Monoclinic MgHgZn2O4 from first principles

This crystal was modelled from MgCdZn2O4 (Cm; itself made from ZnO by substitution) by replacing Cd by Hg.

The geometry is from PBEsol (VASP, 520 eV cutoff) under symmetry constraints. Values from the machine-learned potential MACE-MPA-0 follow a separate relaxation.

Computing times, on virtual CPUs of a shared server
Method | k-points | One run
PBEsol (VASP) | 12×8×12 | 2.8 min on 6 CPUs
MACE-MPA-0 | n/a | under 1 s on 1 CPU
One run is the wall time to compute the 8-atom cell from scratch, at fixed geometry with those k-points, plus any analysis of its bands, orbitals and charges, which differs between methods.

Spin-orbit coupling is left out of the properties listed below, though the crystal holds Hg.

The crystal is monoclinic (Cm). Its primitive cell in POSCAR format:
MgHgZn2O4
1.0
0 3.315 0
-2.7967 0 5.0251
3.483 -1.6575 5.0408
O Mg Zn Hg
4 1 2 1
Direct
0.9398 0.3707 0.8796
0.2113 0.4562 0.4225
0.4155 0.9436 0.831
0.6834 0.9695 0.3667
0.7603 0.5736 0.5206
0.2384 0.0873 0.4767
0.4994 0.1677 0.9988
0.0126 0.6707 0.0252

Mg has 4 O at 1.98 to 2.04 Å; Zn has 4 O at 1.95 to 2.03 Å; Hg has 4 O at 2.19 to 2.27 Å.

At 0 K, MACE-MPA-0 finds no imaginary vibration in a supercell of 16 atoms.

Method | Band gap (eV) | Formation energy (eV/atom) | Volume per atom (Å³) | Bulk modulus (GPa)
PBEsol | 0.05 | −1.444 | 13.09 | n/a
MACE-MPA-0 | n/a | −1.520 | 13.67 | 98

The PBEsol gap is so narrow that the bands may be crossed or inverted.